Y3Cu2Au (P-3m1)

Y3Cu2Au was built from YCu (Pm-3m) by replacing 33.3% of the Cu by Au in an ordered pattern.

Method
Structure relaxed by PBEsol in the program VASP. Relaxed separately: the machine-learned potential PET-OMAD-S and PBE (ABINIT).

Computing times, on virtual CPUs of a shared server
Method | k-points | One run
PBEsol (VASP) | 9×9×7 | not given
PBE (ABINIT) | 9×9×7 | 4.1 min on 16 CPUs
PET-OMAD-S | n/a | under 1 s on 1 CPU
One run is the wall time to compute the 6-atom cell from scratch, at fixed geometry with those k-points, plus any analysis of its bands, orbitals and charges, which differs between methods.

The thermal expansion is from quasi-harmonic theory to first order, for the perfect crystal. Against 85 measured crystals, PBEsol's mean coefficient was typically 8% off in insulators and 12% in metals, mostly too low, and one time in ten a quarter off or more. The phonons were computed in supercells, with k-meshes of their own and a smearing of 0.3 eV. The learned potential's expansion is only a rough guide: typically 10% off PBEsol's, and at times a third or more. A metal's electrons add a small part, which the learned potential leaves out. The heat capacity is that of harmonic phonons and any free electrons at the static lattice, with the work of expansion. Against 97 measured crystals, PBEsol's heat capacity was typically 1.5% off, and one time in ten 5% or more.

Structure
The crystal is trigonal (P-3m1). Its primitive cell in fractional coordinates:
a, b, c = 4.904, 4.904, 6.034 Å; α, β, γ = 90°, 90°, 60°
Au 0.3333 0.3333 0.8333
Cu 0.6667 0.6667 0.1791
Cu 0 0 0.4876
Y 0 0 0.0048
Y 0.3333 0.3333 0.3333
Y 0.6667 0.6667 0.6619

Properties
Method | Formation energy (eV/atom) | Volume per atom (Å³) | Mean linear thermal expansion coefficient at 300 K (10⁻⁶/K) | Heat capacity at constant pressure at 300 K (J/(K·mol of atoms))
PBEsol | −0.440 | 20.95 | 12.3 | 25.3
PET-OMAD-S | −0.438 | 20.93 | 13.4 | 24.9
PBE | −0.464 | 21.97 | n/a | n/a

It has no band gap in PBEsol.

Stability
At 0 K, PBEsol finds no imaginary vibration at the zone centre.